Orthorhombic CuHgMnO4 from first principles

The starting structure is that of CuCdVO4 (Cmcm), with V replaced by Mn, and Cd replaced by Hg.

VASP relaxed the atoms and the lattice in PBE+U, with PBE PAW potentials (O, Mn_pv, Cu, Hg), a 520 eV cutoff, Gaussian smearing of 0.05 eV, U = 3.9 eV on Mn d and 5×5×4 k-points along the computed cell's own vectors. r2SCAN was run once at that geometry, with no U, from the same starting spins. The spins are collinear and spin–orbit coupling is left out, so no moment has an orbital part. An atom's moment is the part within a sphere round it, so the atoms' moments needn't add up to the cell's. In a test, such moments on V to Ni lay typically 0.2 to 0.4 μB from measured ordered moments. In a test, a search of spin orders like the one below ended with antiparallel spins for three in four known antiferromagnets, and with parallel ones for seven in eight ferromagnets.

Computing times, on virtual CPUs of a shared Intel Xeon server
Method | k-points | Work | Runs | Total CPU time
PBE+U (VASP) | 5×5×4 | 1 cell of 14 atoms, relaxed | 12 | 8.1 h
r2SCAN (VASP) | 5×5×4 | 1 cell of 14 atoms, fixed geometry | 1 | 99 min
A total includes any relaxation, mostly from another method's geometry, and further runs for band edges, spin states, other properties or references, whose cells and meshes can differ.

A machine-learned potential finds that the relaxed structure, once disturbed, distorts and gains about 63 meV per atom or more. In a metal, r2SCAN tends to overstate moments. The PBE+U formation energy is against the pure elements, each relaxed by the same method but with no U on Mn. It includes the fitted corrections of Wang et al. (2021) that the Materials Project uses: −0.687 eV for each O and −1.668 eV for each Mn. In a test on known compounds, such values lay typically 0.05 eV per atom from measured enthalpies, and over 0.18 in one case of ten. It doesn't show whether the crystal is stable against other compounds.

Net spin moment of the 14-atom cell: PBE+U gives 4.00 μB, r2SCAN gives 6.77 μB
Formation energy: PBE+U gives −0.958 eV/atom
Volume: PBE+U gives 13.71 Å³ per atom

In PBE+U the state given has antiparallel spins that don't cancel, and no gap or one of under 0.1 eV. Its spins started with sizes of 5 μB on Mn and 1 μB on Cu. The crystal was first relaxed from a start with parallel spins, and two other patterns of signs were then tried at that geometry. The first state is the one given. The nearest other had antiparallel spins that cancel, and lay 39 meV per atom of Cu or Mn above it. An order that wasn't tried may lie lower. The relaxation kept the symmetry of the atoms and their starting spins. Any distortions of under 0.02 Å were then averaged out. r2SCAN reached another spin state than PBE+U did.

The crystal is orthorhombic, Cmcm (No. 63), with a = 5.903 Å, b = 9.434 Å, c = 6.891 Å. These and the sites are of the conventional cell, and the computed one has 14 atoms.

Element | Site | Position | Spin moment in PBE+U (μB) | Spin moment in r2SCAN (μB)
O | 8f | 0, 0.7114, 0.0068 | −0.27 | 0.00
O | 8g | 0.2554, 0.0052, 1/4 | −0.23 | −0.06
Mn | 4c | 0, 0.6391, 1/4 | 3.57 | 2.96
Cu | 4c | 0, 0.3350, 1/4 | −0.54 | 0.37
Hg | 4a | 0, 0, 0 | −0.02 | 0.02